Relaxed structures: LaScNiO4

In LaScNiO4, every La atom was replaced by In, Pr or Lu. Each began in the structure of LaScNiO4, and the atoms and the lattice relaxed within its symmetry.

InScNiO4 (I4mm), held on the lattice of LaScNiO4, spin-polarized, relaxed in PBEsol (VASP):
{"group": "I4mm", "cell": {"a": 3.681, "c": 12.004}, "sites": [["In", "2a", 0, 0, 0.654], ["Ni", "2a", 0, 0, 0.999], ["O", "2a", 0, 0, 0.1908], ["O", "2a", 0, 0, 0.8266], ["O", "4b", 0, 0.5, 0.4807], ["Sc", "2a", 0, 0, 0.3682]]}
